Mg3WAu12 (P4/mmm)

Mg3WAu12 was modelled from Mg3WPt12 (P4/mmm) by replacing Pt by Au.

Method
VASP relaxed the cell in r2SCAN, with PBE PAW potentials (Mg, W_sv, Au), a 500 eV cutoff, Gaussian smearing of 0.1 eV. That geometry also served for the hybrid HSE06 (VASP). A copy was also relaxed with PBEsol (Quantum ESPRESSO) and the machine-learned potential SevenNet-l3i5.

Computing times, on virtual CPUs of a shared Intel Xeon server
Method | k-points | One run
r2SCAN (VASP) | 8×8×2 | not given
r2SCAN (GPAW) | 8×8×2 | 8 min on 8 CPUs
PBEsol (Quantum ESPRESSO) | 8×8×2 | not given
TM (VASP) | 8×8×2 | not given
TPSS (VASP) | 8×8×2 | not given
HSE06 (VASP) | 8×8×2 | not given
SevenNet-l3i5 | n/a | under 1 s on 1 CPU
One run is the wall time to compute the 16-atom cell from scratch, at fixed geometry with those k-points, plus any analysis of its bands, orbitals and charges, which differs between methods. HSE06 (VASP) takes its exact exchange from every second k-point along each axis.

HSE06 tends to make a metal's bands too wide and its moments too large, so a GGA is often nearer to measurement. The density of states is a broadened average over interpolated bands, and can be 20% or more from the value at the Fermi level itself.

Properties
Property | Method and value
Formation energy (eV/atom) | r2SCAN gives −0.107, PBEsol gives −0.130, SevenNet-l3i5 gives −0.146
Volume per atom (Å³) | r2SCAN gives 17.33, PBEsol gives 16.90, SevenNet-l3i5 gives 17.94
Bulk modulus (GPa) | SevenNet-l3i5 gives 125
Density of states within 0.4 eV of E_F (states/eV per atom) | r2SCAN gives 0.54, HSE06 gives 0.39, PBEsol gives 0.58

It has no band gap in r2SCAN, and the states at the Fermi level are mainly Au d and W d. It has none in HSE06 either.

Stability
At 0 K, SevenNet-l3i5 finds a vibration that is very soft or unstable.

Structure
The crystal is tetragonal (P4/mmm). Its primitive cell in POSCAR format:
Mg3WAu12
1.0
4.1632 0 0
0 4.1632 0
0 0 16.0024
Mg W Au
3 1 12
Direct
0 0 0
0 0 0.2518
0 0 0.7482
0 0 0.5
0.5 0.5 0
0.5 0.5 0.5
0.5 0.5 0.2523
0.5 0.5 0.7477
0 0.5 0.126
0 0.5 0.874
0.5 0 0.126
0.5 0 0.874
0 0.5 0.3785
0 0.5 0.6215
0.5 0 0.3785
0.5 0 0.6215